Mg9Te2SeC9 (P-62m)

Mg9Te2SeC9 was built from Ca3SeC3 (P-6m2) by replacing 66.7% of the Se by Te in an ordered pattern, then replacing Ca by Mg.

The geometry is from r2SCAN (VASP, 520 eV cutoff) under symmetry constraints. Single-point runs followed with the hybrid HSE06 (VASP).

Computing times, on virtual CPUs of a shared AMD EPYC server
Method | k-points | One run
r2SCAN (VASP) | 6×6×4 | 5.8 min on 4 CPUs
SCAN+rVV10 (VASP) | 6×6×4 | 34 min on 1 CPU
rSCAN (VASP) | 6×6×4 | 33 min on 1 CPU
HSE06 (VASP) | 3×3×2 | 17 min on 6 CPUs
One run is the wall time to compute the 21-atom cell from scratch, at fixed geometry with those k-points, plus any analysis of its bands, orbitals and charges, which differs between methods.

A machine-learned potential finds that this structure, once disturbed, distorts and gains at least 64 meV per atom. Spin-orbit coupling is left out of the properties listed below, though the crystal holds Te. The formation energy's elemental references include diamond-cubic C.

Property | r2SCAN | HSE06
Band gap (eV) | 0.32 | 0.62
Formation energy (eV/atom) | −0.062 | n/a
Volume per atom (Å³) | 15.20 | n/a

In r2SCAN the gap is nearly direct; the valence edge is mainly Te p and Se p; the conduction edge is mainly C s and Mg s. PBEsol in the program VASP disagrees on the formation energy, giving 0.105 eV/atom.

At 0 K, the machine-learned potential SevenNet-l3i5 finds it unstable, with imaginary vibration at the zone centre (down to 131i cm⁻¹).

The crystal is hexagonal (P-62m). Its primitive cell in fractional coordinates:
a, b, c = 6.491, 6.491, 8.746 Å; α, β, γ = 90°, 90°, 120°
C 0.9951 0.6618 0
C 0.3382 0.3333 0
C 0.6667 0.0049 0
C 0.9926 0.6593 0.1531
C 0.3407 0.3333 0.1531
C 0.6667 0.0074 0.1531
C 0.9926 0.6593 0.8469
C 0.3407 0.3333 0.8469
C 0.6667 0.0074 0.8469
Mg 0 0 0
Mg 0.3333 0.6667 0
Mg 0.6667 0.3333 0
Mg 0.3536 0.0202 0.301
Mg 0.6667 0.6464 0.301
Mg 0.9798 0.3333 0.301
Mg 0.3536 0.0202 0.699
Mg 0.6667 0.6464 0.699
Mg 0.9798 0.3333 0.699
Te 0 0 0.5
Te 0.3333 0.6667 0.5
Se 0.6667 0.3333 0.5